Relaxed structures: Ti2ZrMoTe8

Sheets with different numbers of (001) layers were taken from layered Ti2ZrMoTe8, stacked as in the bulk. Indices refer to the conventional cell of the ordered crystal (P2/m). Each sheet stands free in vacuum, and its atoms and in-plane lattice relaxed.

Ti2ZrMoTe8 (P2/m), spin-polarized, not the ground state, relaxed in rVV10:
{"group": "P2/m", "cell": {"a": 6.637, "b": 7.671, "c": 6.699, "beta": 90.19}, "sites": [["Mo", "1d", 0.5, 0, 0], ["Te", "2m", 0.1672, 0, 0.2596], ["Te", "2n", 0.1562, 0.5, 0.2622], ["Te", "4o", 0.3271, 0.2424, 0.7332], ["Ti", "2i", 0, 0.2438, 0], ["Zr", "1e", 0.5, 0.5, 0]]}

A sheet of Ti2ZrMoTe8 (P2/m), 1 layer, spin-polarized, not the ground state, relaxed in r2SCAN+rVV10:
12
Lattice="7.5753 0 0 0 6.5875 0 0 0 16.5743" pbc="T T F"
Te 1.836 2.147 6.521
Te 5.74 2.147 6.521
Te 3.788 5.562 6.545
Te 0 5.495 6.564
Ti 1.853 0 8.287
Ti 5.723 0 8.287
Mo 0 3.294 8.287
Zr 3.788 3.294 8.287
Te 3.788 1.026 10.029
Te 0 1.093 10.01
Te 1.836 4.44 10.054
Te 5.74 4.44 10.054

A sheet of Ti2ZrMoTe8 (P2/m), 1 layer, spin-polarized, not the ground state, relaxed in rVV10:
12
Lattice="7.5978 0 0 0 6.5568 0 0 0 16.5743" pbc="T T F"
Te 1.837 2.148 6.476
Te 5.761 2.148 6.476
Te 0 5.465 6.511
Te 3.799 5.546 6.499
Ti 1.843 0 8.287
Ti 5.755 0 8.287
Mo 0 3.278 8.287
Zr 3.799 3.278 8.287
Te 3.799 1.011 10.075
Te 0 1.092 10.063
Te 1.837 4.408 10.098
Te 5.761 4.408 10.098

A sheet of Ti2ZrMoTe8 (P2/m), 2 layers, spin-polarized, not the ground state, relaxed in r2SCAN+rVV10:
24
Lattice="7.5827 0 0 0 6.5949 0 0 0 23.2736" pbc="T T F"
Te 1.83 2.146 6.486
Te 5.752 2.146 6.486
Te 0 5.495 6.533
Te 3.791 5.57 6.502
Zr 3.791 3.297 8.238
Mo 0 3.3 8.266
Ti 1.856 6.591 8.258
Ti 5.726 6.591 8.258
Te 3.791 1.032 9.981
Te 0 1.085 9.966
Te 1.848 4.438 10.013
Te 5.735 4.438 10.013
Te 1.848 2.134 13.261
Te 5.735 2.134 13.261
Te 0 5.487 13.308
Te 3.791 5.54 13.292
Mo 0 3.273 15.008
Zr 3.791 3.275 15.036
Ti 1.856 6.576 15.016
Ti 5.726 6.576 15.016
Te 0 1.077 16.741
Te 3.791 1.002 16.772
Te 1.83 4.427 16.788
Te 5.752 4.427 16.788

A sheet of Ti2ZrMoTe8 (P2/m), 2 layers, spin-polarized, not the ground state, relaxed in rVV10:
24
Lattice="7.6215 0 0 0 6.5845 0 0 0 23.2736" pbc="T T F"
Te 1.831 2.156 6.433
Te 5.79 2.156 6.433
Te 0 5.481 6.481
Te 3.811 5.576 6.45
Ti 1.853 0.001 8.246
Ti 5.769 0.001 8.246
Zr 3.811 3.293 8.22
Mo 0 3.29 8.271
Te 3.811 1.028 10.004
Te 0 1.091 10.009
Te 1.856 4.423 10.041
Te 5.765 4.423 10.041
Te 1.856 2.139 13.233
Te 5.765 2.139 13.233
Te 0 5.471 13.265
Te 3.811 5.534 13.269
Mo 0 3.272 15.002
Ti 1.853 6.561 15.027
Ti 5.769 6.561 15.027
Zr 3.811 3.269 15.054
Te 3.811 0.986 16.824
Te 0 1.081 16.792
Te 1.831 4.406 16.84
Te 5.79 4.406 16.84
